Computed properties of LuVS4 (I41/amd)

LuVS4 was modelled from LuVO4 (I41/amd) by replacing O by S.

VASP relaxed the cell in r2SCAN, with PBE PAW potentials (S, V_sv, Lu), a 520 eV cutoff, Gaussian smearing of 0.02 eV. That geometry also served for the hybrid PBE0 (VASP). A copy was also relaxed with PBEsol (VASP).

Computing times, on virtual CPUs of a shared server
Method | k-points | One run
r2SCAN (VASP) | 4×4×4 | not given
r2SCAN (GPAW) | 4×4×4 | 15 min on 8 CPUs
PBEsol (VASP) | 4×4×4 | not given
mBJ (VASP) | 4×4×4 | not given
PBE0 (VASP) | 2×2×2 | not given
One run is the wall time to compute the 12-atom cell from scratch, at fixed geometry with those k-points, plus any analysis of its bands, orbitals and charges, which differs between methods.

The PBE0 k-mesh misses a band edge, which was reached by a step of 0.11 eV along the r2SCAN bands. The formation energy's elemental references include the S8 molecule. In r2SCAN, the valence edge lies off the points of symmetry and was only roughly located, which at times puts the hole mass 10% or more off.

The crystal is tetragonal (I41/amd). Its primitive cell in POSCAR format:
LuVS4
1.0
-4.3971 4.3971 3.5954
4.3971 -4.3971 3.5954
4.3971 4.3971 -3.5954
S V Lu
8 2 2
Direct
0.0674 0.758 0.6906
0.1268 0.3174 0.8094
0.508 0.3174 0.1906
0.0674 0.3768 0.3094
0.6232 0.9326 0.6906
0.6826 0.492 0.8094
0.6826 0.8732 0.1906
0.242 0.9326 0.3094
0.5 0.5 0
0.25 0.75 0.5
0.75 0.25 0.5
0 0 0

Property | Method and value
Band gap (eV) | r2SCAN gives 0.81, PBE0 gives 2.12, PBEsol gives 0.51
Formation energy (eV/atom) | r2SCAN gives −1.366, PBEsol gives −1.168
Volume per atom (Å³) | r2SCAN gives 23.17, PBEsol gives 22.39
Bulk modulus (GPa) | PBEsol gives 65
Harmonic-mean electron mass (m_e) | r2SCAN gives 0.602
Harmonic-mean hole mass (m_e) | r2SCAN gives 1.14

In r2SCAN the gap is indirect; the valence edge is mainly S p; the conduction edge is mainly V d.

At 0 K, PBEsol finds it unstable, with imaginary vibration at the zone centre (down to 47i cm⁻¹).